Relaxed structures: HfSiO4

In HfSiO4, every Hf atom was replaced by Ti, Zr or Sn. Each began in the structure of HfSiO4, and the atoms and the lattice relaxed within its symmetry.

TiSiO4 (F-43m), relaxed in PBE (GPAW):
{"group": "F-43m", "cell": {"a": 7.972}, "sites": [["O", "16e", 0.1312, 0.1312, 0.3688], ["Si", "4c", 0.25, 0.25, 0.25], ["Ti", "4b", 0, 0, 0.5]]}

TiSiO4 (F-43m), held on the lattice of HfSiO4, relaxed in PBE (GPAW):
{"group": "F-43m", "cell": {"a": 8.293}, "sites": [["O", "16e", 0.1315, 0.1315, 0.3685], ["Si", "4c", 0.25, 0.25, 0.25], ["Ti", "4b", 0, 0, 0.5]]}
